CuInSn (P4/nmm)

The starting structure is a calculated one from the Alexandria database (agm003061494).

We optimised the atoms and lattice with plane-wave r2SCAN in our DFT code, keeping the symmetry. For comparison we relaxed it with PBEsol (our DFT code).

Computing times, on virtual CPUs of a shared AMD EPYC server
Method | k-points | One run
r2SCAN (our DFT code) | 9×9×6 | 50 s on 1 CPU
PBEsol (our DFT code) | 9×9×6 | 33 s on 1 CPU
r2SCAN+rVV10 (VASP) | 9×9×6 | not given
HSE06 (our DFT code) | 7×7×5 | 42 s on 4 CPUs
One run is the wall time to compute the 6-atom cell from scratch, at fixed geometry with those k-points, plus any analysis of its bands, orbitals and charges, which differs between methods.

The plasma energy is the unscreened one, from the bands' slopes on the Fermi surface, which was sampled on a fine grid of its own, and not on the k-mesh. It is not the plasmon's energy, which is shifted by transitions between bands. Among metals that have been measured, Drude fits to optical data mostly come within 10% of such values for simple and noble metals. They are up to about 40% lower for transition metals and their compounds, and lower still for strongly correlated ones. The mean over directions is a root mean square. The resistivity is only the part that phonons cause in a perfect, ordered crystal, by the Boltzmann equation with harmonic phonons and no thermal expansion. In tests, half of 74 compounds measured 1.1 to 2 times r2SCAN's value, or 1.2 to 2.1 times PBEsol's, in part from their defects. A quarter measured more, carbides often several times as much, and a few about a third less than was computed. The mean over directions is the inverse of the mean conductivity, and is near a polycrystal's value.

Method | Formation energy (eV/atom) | Volume per atom (Å³) | Resistivity from phonons at 300 K (mean over directions), in μΩ cm | Drude plasma energy (mean over directions), in eV
r2SCAN | −0.003 | 21.42 | 10.13 | 7.25
PBEsol | −0.026 | 21.07 | 9.54 | 7.32

It has no band gap in r2SCAN. It has none in HSE06 either. BEEF-vdW in the program VASP disagrees on the volume per atom, giving 23.17 Å³.

At 0 K, r2SCAN finds no imaginary vibration in a supercell of 108 atoms.

The crystal is tetragonal (P4/nmm). Its primitive cell in fractional coordinates:
a, b, c = 4.485, 4.485, 6.388 Å; α, β, γ = 90°, 90°, 90°
Cu 0.5 0 0.2523
Cu 0 0.5 0.7477
In 0 0 0
In 0.5 0.5 0
Sn 0 0 0.5
Sn 0.5 0.5 0.5